Relaxed structures: LaPdAgSn2

Films of LaPdAgSn2 with (100) faces were cut to different thicknesses. Each has the bulk's composition, and bare surfaces. Indices refer to the conventional cell of the ordered crystal (P4/nmm). The in-plane lattice was held at the bulk's, and all atoms relaxed.

The (100) surface of LaPdAgSn2 (P4/nmm), 4.6 Å film, relaxed in r2SCAN:
10
Lattice="4.5996 0 0 0 11.1286 0 0 0 15.2806" pbc="T T F"
Sn 2.3 9.554 6.203
Sn 0 5.454 6.325
Pd 2.3 6.888 6.538
Ag 0 11.094 6.779
La 2.3 2.946 7.015
La 0 8.183 8.265
Ag 2.3 0.034 8.502
Pd 0 4.241 8.742
Sn 2.3 5.675 8.956
Sn 0 1.574 9.078

The (100) surface of LaPdAgSn2 (P4/nmm), 4.6 Å film, relaxed in PBEsol:
10
Lattice="4.5607 0 0 0 10.9857 0 0 0 15.2806" pbc="T T F"
Sn 2.28 9.447 6.185
Sn 0 5.365 6.331
Pd 2.28 6.805 6.532
Ag 0 10.958 6.785
La 2.28 2.895 7.053
La 0 8.091 8.227
Ag 2.28 0.027 8.496
Pd 0 4.181 8.749
Sn 2.28 5.621 8.949
Sn 0 1.539 9.096

The (100) surface of LaPdAgSn2 (P4/nmm), 6.8 Å film, relaxed in r2SCAN:
15
Lattice="4.5996 0 0 0 11.1286 0 0 0 17.5612" pbc="T T F"
Sn 0 5.506 6.198
Pd 2.3 6.853 6.544
Sn 2.3 9.458 6.572
La 2.3 3.055 6.695
Ag 0 10.969 6.828
Ag 2.3 0.09 8.781
Sn 0 1.776 8.781
Pd 0 4.364 8.781
Sn 2.3 5.575 8.781
La 0 8.148 8.781
Ag 0 10.969 10.733
La 2.3 3.055 10.866
Pd 2.3 6.853 11.017
Sn 2.3 9.458 10.989
Sn 0 5.506 11.363

The (100) surface of LaPdAgSn2 (P4/nmm), 6.8 Å film, relaxed in PBEsol:
15
Lattice="4.5607 0 0 0 10.9857 0 0 0 17.5612" pbc="T T F"
Sn 0 5.416 6.209
Pd 2.28 6.759 6.524
Sn 2.28 9.343 6.578
La 2.28 2.995 6.724
Ag 0 10.842 6.834
Ag 2.28 0.089 8.781
Sn 0 1.749 8.781
Pd 0 4.318 8.781
Sn 2.28 5.535 8.781
La 0 8.059 8.781
Ag 0 10.842 10.727
La 2.28 2.995 10.837
Pd 2.28 6.759 11.037
Sn 2.28 9.343 10.983
Sn 0 5.416 11.352

The (100) surface of LaPdAgSn2 (P4/nmm), 9.1 Å film, relaxed in r2SCAN:
20
Lattice="4.5996 0 0 0 11.1286 0 0 0 19.8418" pbc="T T F"
Sn 2.3 9.527 6.209
Sn 0 5.457 6.262
Pd 2.3 6.901 6.518
Ag 0 11.028 6.718
La 2.3 2.924 6.816
La 0 8.29 8.623
Ag 2.3 11.121 8.586
Pd 0 4.201 8.771
Sn 2.3 5.59 8.757
Sn 0 1.59 8.954
Sn 2.3 9.538 10.888
Sn 0 5.538 11.085
Pd 2.3 6.928 11.071
La 2.3 2.839 11.219
Ag 0 0.008 11.256
La 0 8.204 13.025
Ag 2.3 0.101 13.124
Pd 0 4.227 13.324
Sn 0 1.601 13.632
Sn 2.3 5.671 13.58

The (100) surface of LaPdAgSn2 (P4/nmm), 9.1 Å film, relaxed in PBEsol:
20
Lattice="4.5607 0 0 0 10.9857 0 0 0 19.8418" pbc="T T F"
Sn 2.28 9.425 6.224
Sn 0 5.39 6.282
Pd 2.28 6.822 6.535
Ag 0 10.91 6.741
La 2.28 2.867 6.861
Ag 2.28 0.005 8.576
La 0 8.188 8.629
Pd 0 4.136 8.762
Sn 2.28 5.526 8.773
Sn 0 1.552 9
Sn 2.28 9.434 10.842
Sn 0 5.46 11.068
Pd 2.28 6.85 11.079
La 2.28 2.797 11.213
Ag 0 10.98 11.266
La 0 8.118 12.981
Ag 2.28 0.076 13.1
Pd 0 4.164 13.307
Sn 0 1.561 13.618
Sn 2.28 5.595 13.56
